Computed properties of Sr2Au3AlGe4 (P-4m2)

The starting structure is a calculated one from the Alexandria database (agm004511697).

How was it computed?
Structure relaxed by r2SCAN in the program VASP. Relaxed separately: the machine-learned potential SevenNet-0.

Computing times, on virtual CPUs of a shared Intel Xeon server
Method | k-points | One run
r2SCAN (VASP) | 7×7×3 | not given
r2SCAN (GPAW) | 7×7×3 | 4 min on 8 CPUs
MS-B86bl (VASP) | 7×7×3 | not given
LAK (VASP) | 7×7×3 | not given
SevenNet-0 | n/a | under 1 s on 1 CPU
One run is the wall time to compute the 10-atom cell from scratch, at fixed geometry with those k-points, plus any analysis of its bands, orbitals and charges, which differs between methods.

A machine-learned potential finds that this structure, once disturbed, distorts and gains at least 8 meV per atom. The density of states is a broadened average over interpolated bands, and can be 20% or more from the value at the Fermi level itself. The k-mesh alone can make changes of about 3% in the density of states, so its trend here is hardly resolved.

Where are the atoms?
The crystal is tetragonal, P-4m2 (No. 115), with a = 4.363 Å, c = 11.143 Å. Its sites are Al 1b (1/2, 1/2, 0); Ge 1c (1/2, 1/2, 1/2), 1d (0, 0, 1/2), 2g (1/2, 0, 0.1362); Sr 2g (0, 1/2, 0.2530); Au 1a (0, 0, 0), 2g (1/2, 0, 0.3649).

What does the calculation predict?
Property | Method and value
Formation energy (eV/atom) | r2SCAN gives −0.524, SevenNet-0 gives −0.506
Volume per atom (Å³) | r2SCAN gives 21.21, SevenNet-0 gives 22.01
Density of states at E_F (states/eV per atom) | r2SCAN gives 0.29

It has no band gap in r2SCAN, and the states at the Fermi level are mainly Ge p and Au d.

What is known of its stability?
At 0 K, SevenNet-0 finds it unstable, with imaginary vibration at the zone centre (down to 45i cm⁻¹).